Relaxed structures: In6P5As

Films of In6P5As with (100) faces were cut to different thicknesses. Each has the bulk's composition, and bare surfaces. Indices refer to the conventional cell of the ordered crystal (C2). On the cubic axes of the simpler crystal in which P and As aren't told apart, (100) is of the type {110}. The in-plane lattice was held at the bulk's, and all atoms relaxed.

In6P5As (C2), relaxed in PBEsol:
{"group": "C2", "cell": {"a": 13.221, "b": 5.907, "c": 8.367, "beta": 108.44}, "sites": [["As", "2a", 0, 0.0825, 0], ["In", "4c", 0.0005, 0.3384, 0.2551], ["In", "4c", 0.1671, 0.8351, 0.5831], ["In", "4c", 0.1703, 0.8262, 0.0855], ["P", "2b", 0, 0.083, 0.5], ["P", "4c", 0.1667, 0.5836, 0.8314], ["P", "4c", 0.1674, 0.5838, 0.3356]]}

In6P5As (C2), relaxed in r2SCAN+D3(BJ)-ATM:
{"group": "C2", "cell": {"a": 13.234, "b": 5.914, "c": 8.373, "beta": 108.44}, "sites": [["As", "2a", 0, 0.0825, 0], ["In", "4c", 0.0005, 0.3383, 0.2549], ["In", "4c", 0.167, 0.8351, 0.5831], ["In", "4c", 0.1701, 0.8265, 0.0854], ["P", "2b", 0, 0.083, 0.5], ["P", "4c", 0.1667, 0.5836, 0.8314], ["P", "4c", 0.1674, 0.5838, 0.3355]]}

The (100) surface of In6P5As (C2), 6.3 Å film, relaxed in HSE06:
12
Lattice="5.932 0 0 0 8.3973 0 0 0 17.2713" pbc="T T F"
P 0.481 0.029 6.328
P 0.481 4.171 6.328
In 1.799 2.1 6.88
In 1.716 6.298 6.855
In 5.209 0.047 8.636
P 3.659 2.1 8.636
In 5.209 4.152 8.636
As 3.659 6.298 8.636
In 1.799 2.1 10.391
In 1.716 6.298 10.416
P 0.481 0.029 10.944
P 0.481 4.171 10.944

The (100) surface of In6P5As (C2), 6.3 Å film, relaxed in PBEsol:
12
Lattice="5.9067 0 0 0 8.3669 0 0 0 17.2713" pbc="T T F"
P 0.467 0.03 6.319
P 0.467 4.154 6.319
In 1.788 2.092 6.898
In 1.701 6.276 6.874
In 5.21 0.049 8.636
P 3.657 2.092 8.636
In 5.21 4.135 8.636
As 3.657 6.276 8.636
In 1.788 2.092 10.374
In 1.701 6.276 10.397
P 0.467 0.03 10.953
P 0.467 4.154 10.953

The (100) surface of In6P5As (C2), 6.3 Å film, relaxed in r2SCAN:
12
Lattice="5.9362 0 0 0 8.4043 0 0 0 17.2713" pbc="T T F"
P 0.479 0.028 6.321
P 0.479 4.175 6.321
In 1.8 2.101 6.877
In 1.717 6.304 6.853
In 5.218 0.046 8.636
P 3.665 2.101 8.636
In 5.218 4.157 8.636
As 3.663 6.304 8.636
In 1.8 2.101 10.394
In 1.717 6.304 10.418
P 0.479 0.028 10.95
P 0.479 4.175 10.95

The (100) surface of In6P5As (C2), 6.3 Å film, relaxed in r2SCAN+D3(BJ)-ATM:
12
Lattice="5.9143 0 0 0 8.3734 0 0 0 17.2713" pbc="T T F"
P 0.472 0.029 6.319
P 0.472 4.159 6.319
In 1.796 2.094 6.877
In 1.713 6.28 6.853
In 5.203 0.046 8.636
P 3.652 2.094 8.636
In 5.203 4.141 8.636
As 3.65 6.28 8.636
In 1.796 2.094 10.395
In 1.713 6.28 10.419
P 0.472 0.029 10.952
P 0.472 4.159 10.952

The (100) surface of In6P5As (C2), 12.5 Å film, relaxed in HSE06:
24
Lattice="5.932 0 0 0 8.3973 0 0 0 23.5427" pbc="T T F"
P 0.43 0.035 6.305
P 0.431 4.165 6.3
In 1.608 6.298 6.927
In 1.702 2.1 6.974
In 5.07 0.045 8.521
In 5.078 4.154 8.519
As 3.562 6.296 8.642
P 3.563 2.102 8.678
P 0.577 0.013 10.677
P 0.574 4.186 10.683
In 2.07 2.098 10.792
In 2.03 6.3 10.807
In 4.996 4.197 12.736
In 5.036 0.003 12.751
P 3.543 2.087 12.865
P 3.54 6.311 12.86
As 0.596 4.202 14.901
P 0.597 8.396 14.865
In 2.104 2.055 15.022
In 2.112 6.343 15.023
In 4.668 0 16.568
In 4.574 4.2 16.615
P 3.396 2.066 17.238
P 3.397 6.333 17.243

The (100) surface of In6P5As (C2), 12.5 Å film, relaxed in PBEsol:
24
Lattice="5.9067 0 0 0 8.3669 0 0 0 23.5427" pbc="T T F"
P 0.415 0.037 6.308
P 0.417 4.148 6.302
In 1.685 2.093 7.009
In 1.587 6.275 6.963
In 5.056 0.046 8.531
In 5.066 4.138 8.529
P 3.554 2.095 8.696
As 3.553 6.273 8.657
P 0.58 0.013 10.676
P 0.577 4.171 10.683
In 2.066 2.09 10.8
In 2.025 6.277 10.814
In 5.019 0.003 12.743
In 4.979 4.182 12.729
P 3.533 2.079 12.867
P 3.53 6.289 12.859
P 0.601 8.365 14.846
As 0.599 4.187 14.886
In 2.103 2.046 15.012
In 2.112 6.322 15.014
In 4.638 0 16.533
In 4.54 4.185 16.58
P 3.369 2.056 17.235
P 3.37 6.312 17.24

The (100) surface of In6P5As (C2), 12.5 Å film, relaxed in r2SCAN:
24
Lattice="5.9362 0 0 0 8.4043 0 0 0 23.5427" pbc="T T F"
P 0.425 0.035 6.296
P 0.426 4.168 6.291
In 1.606 6.303 6.925
In 1.699 2.102 6.97
In 5.075 0.044 8.518
In 5.083 4.158 8.517
As 3.565 6.301 8.638
P 3.567 2.104 8.675
P 0.58 0.013 10.676
P 0.577 4.19 10.681
In 2.074 2.099 10.791
In 2.035 6.306 10.806
In 5.003 4.201 12.737
In 5.042 0.003 12.751
P 3.548 2.089 12.867
P 3.545 6.316 12.861
As 0.597 4.205 14.905
P 0.599 8.403 14.868
In 2.107 2.058 15.025
In 2.115 6.348 15.026
In 4.667 0 16.573
In 4.574 4.203 16.618
P 3.393 2.068 17.246
P 3.394 6.338 17.252

The (100) surface of In6P5As (C2), 12.5 Å film, relaxed in r2SCAN+D3(BJ)-ATM:
24
Lattice="5.9143 0 0 0 8.3734 0 0 0 23.5427" pbc="T T F"
P 0.419 0.035 6.303
P 0.42 4.153 6.298
In 1.601 6.28 6.937
In 1.695 2.094 6.981
In 5.058 0.044 8.526
In 5.066 4.143 8.524
P 3.554 2.096 8.687
As 3.552 6.278 8.651
P 0.578 0.013 10.677
P 0.576 4.175 10.683
In 2.067 2.092 10.797
In 2.028 6.282 10.812
In 5.024 0.003 12.746
In 4.985 4.185 12.731
P 3.535 2.082 12.866
P 3.533 6.293 12.86
As 0.595 4.19 14.892
P 0.596 8.372 14.856
In 2.101 2.05 15.017
In 2.109 6.325 15.018
In 4.652 0 16.562
In 4.558 4.188 16.606
P 3.376 2.06 17.24
P 3.377 6.315 17.245

The (100) surface of In6P5As (C2), 18.8 Å film, relaxed in HSE06:
36
Lattice="5.932 0 0 0 8.3973 0 0 0 29.8141" pbc="T T F"
P 0.394 0.035 6.301
P 0.397 4.164 6.29
In 1.577 6.298 6.908
In 1.672 2.1 6.955
In 5.044 0.045 8.525
In 5.052 4.154 8.516
As 3.534 6.296 8.617
P 3.535 2.102 8.656
P 0.541 0.013 10.687
P 0.542 4.187 10.683
In 2.036 2.096 10.758
In 1.998 6.302 10.772
In 5.02 0.002 12.79
P 3.53 2.084 12.816
In 4.968 4.198 12.751
P 3.525 6.315 12.813
P 0.549 0.001 14.907
In 2.063 2.061 14.906
As 0.545 4.199 14.907
In 2.063 6.338 14.908
P 3.525 2.084 17.001
P 3.53 6.315 16.998
In 5.02 8.396 17.024
In 4.968 4.201 17.064
In 1.998 2.097 19.042
P 0.542 4.212 19.131
In 2.036 6.303 19.056
P 0.541 8.386 19.127
As 3.534 2.103 21.197
P 3.535 6.297 21.158
In 5.052 4.245 21.298
In 5.044 8.354 21.289
In 1.577 2.101 22.906
In 1.672 6.299 22.859
P 0.397 4.235 23.524
P 0.394 8.364 23.513

The (100) surface of In6P5As (C2), 18.8 Å film, relaxed in PBEsol:
36
Lattice="5.9067 0 0 0 8.3669 0 0 0 29.8141" pbc="T T F"
P 0.377 0.037 6.318
P 0.38 4.147 6.305
In 1.653 2.093 7.002
In 1.553 6.275 6.955
In 5.029 0.047 8.549
In 5.04 4.137 8.54
As 3.524 6.272 8.641
P 3.525 2.095 8.684
P 0.542 0.013 10.701
P 0.543 4.171 10.698
In 2.031 2.088 10.776
In 1.992 6.28 10.787
In 5.003 0.002 12.797
P 3.519 2.076 12.826
In 4.949 4.183 12.756
P 3.514 6.293 12.821
P 0.549 0.001 14.907
In 2.057 2.052 14.907
As 0.544 4.184 14.907
In 2.057 6.316 14.907
In 5.003 -0.001 17.018
P 3.514 2.076 16.993
P 3.519 6.293 16.988
In 4.949 4.185 17.058
In 1.992 2.089 19.027
In 2.031 6.281 19.038
P 0.543 4.197 19.116
P 0.542 8.356 19.113
P 3.525 6.273 21.13
As 3.524 2.096 21.173
In 5.04 4.231 21.274
In 5.029 8.322 21.265
In 1.653 6.275 22.812
In 1.553 2.094 22.859
P 0.38 4.222 23.509
P 0.377 8.331 23.496

The (100) surface of In6P5As (C2), 18.8 Å film, relaxed in r2SCAN:
36
Lattice="5.9362 0 0 0 8.4043 0 0 0 29.8141" pbc="T T F"
P 0.388 0.035 6.29
P 0.391 4.168 6.279
In 1.668 2.102 6.948
In 1.573 6.303 6.903
In 5.048 0.044 8.519
In 5.057 4.158 8.511
P 3.538 2.104 8.649
As 3.537 6.301 8.61
P 0.543 0.012 10.684
P 0.544 4.19 10.679
In 2.039 2.097 10.755
In 2.002 6.307 10.768
In 4.974 4.201 12.749
In 5.026 0.002 12.788
P 3.534 2.086 12.815
P 3.53 6.32 12.811
P 0.551 0.001 14.907
In 2.065 2.063 14.906
As 0.547 4.203 14.907
In 2.065 6.343 14.908
In 5.026 -0.001 17.026
P 3.53 2.086 17.003
P 3.534 6.32 16.999
In 4.974 4.204 17.065
In 2.002 2.098 19.046
P 0.544 4.215 19.135
In 2.039 6.308 19.059
P 0.543 8.393 19.131
As 3.537 2.105 21.204
P 3.538 6.302 21.165
In 5.057 4.248 21.303
In 5.048 8.361 21.295
In 1.573 2.103 22.911
In 1.668 6.304 22.866
P 0.391 4.238 23.535
P 0.388 8.371 23.524

The (100) surface of In6P5As (C2), 18.8 Å film, relaxed in r2SCAN+D3(BJ)-ATM:
36
Lattice="5.9143 0 0 0 8.3734 0 0 0 29.8141" pbc="T T F"
P 0.381 0.035 6.309
P 0.385 4.152 6.297
In 1.568 6.28 6.926
In 1.663 2.094 6.97
In 5.031 0.044 8.54
In 5.04 4.143 8.531
As 3.524 6.278 8.633
P 3.524 2.096 8.672
P 0.541 0.013 10.697
P 0.542 4.175 10.694
In 2.032 2.09 10.771
In 1.994 6.284 10.784
In 5.008 0.002 12.795
P 3.522 2.078 12.823
In 4.956 4.186 12.756
P 3.518 6.297 12.819
P 0.549 0.001 14.907
In 2.058 2.055 14.906
As 0.545 4.187 14.907
In 2.058 6.32 14.908
In 5.008 -0.001 17.019
P 3.518 2.078 16.995
P 3.522 6.297 16.991
In 4.956 4.189 17.058
In 1.994 2.091 19.03
In 2.032 6.285 19.043
P 0.542 4.2 19.12
P 0.541 8.362 19.117
P 3.524 6.278 21.142
As 3.524 2.097 21.181
In 5.04 4.232 21.283
In 5.031 8.331 21.274
In 1.663 6.281 22.844
In 1.568 2.095 22.888
P 0.385 4.223 23.517
P 0.381 8.34 23.505
